Computed properties of NbFe2Ni5 (I4/mmm)

This crystal was built from CrFe2Ni5 (I4/mmm) by replacing Cr by Nb.

Our DFT code relaxed the cell in PBEsol, with our DFT code's soft PAW datasets, plane waves to 420 eV, Gaussian smearing of 0.1 eV. That geometry also served for SCAN+rVV10 (VASP). A copy was also relaxed with the machine-learned potential PET-OMat-S.

Computing times, on virtual CPUs of a shared AMD EPYC server
Method | k-points | One run
PBEsol (our DFT code) | 10×10×10 | 94 s on 1 CPU
SCAN+rVV10 (VASP) | 10×10×10 | not given
r2SCAN (our DFT code) | 10×10×10 | 86 s on 1 CPU
PET-OMat-S | n/a | under 1 s on 1 CPU
One run is the wall time to compute the 8-atom cell from scratch, at fixed geometry with those k-points, plus any analysis of its bands, orbitals and charges, which differs between methods.

SCAN+rVV10 is the meta-GGA SCAN with nonlocal correlation for dispersion forces. The density of states is a broadened average over interpolated bands, and can be 20% or more from the value at the Fermi level itself. Bulk NbFe2Ni5 was computed with parallel spins. At its relaxed geometry under PBEsol, the lower of two antiparallel starts ends about 75 meV per magnetic atom higher, and no other order was tried.

Property | Method and value
Formation energy (eV/atom) | PBEsol gives −0.052, PET-OMat-S gives −0.027
Spin moment per atom (μB) | PBEsol gives 0.78, SCAN+rVV10 gives 0.82
Volume per atom (Å³) | PBEsol gives 11.40, PET-OMat-S gives 11.87
Bulk modulus (GPa) | PBEsol gives 217, PET-OMat-S gives 174
Density of states at E_F (states/eV per atom) | PBEsol gives 0.84, SCAN+rVV10 gives 0.58
Shear modulus (GPa) | PBEsol gives 93, PET-OMat-S gives 76

It has no band gap in PBEsol, and the states at the Fermi level are mainly Ni d and Fe d. The hybrid HSE06 in our DFT code has no result, as it relaxes the parent to another structure.

At 0 K, PBEsol finds no imaginary vibration at the zone centre.

The crystal is tetragonal (I4/mmm). Its primitive cell in extended XYZ format, in Å:
8
Lattice="-2.5105 -2.5105 3.6168 2.5105 2.5105 3.6168 -2.5105 2.5105 -3.6168" pbc="T T T"
Nb 0 0 0
Fe -2.51 0 0
Fe 0 2.51 0
Ni 0 0 3.617
Ni -1.255 1.255 1.808
Ni -1.255 -1.255 1.808
Ni -1.255 1.255 -1.808
Ni 1.255 1.255 1.808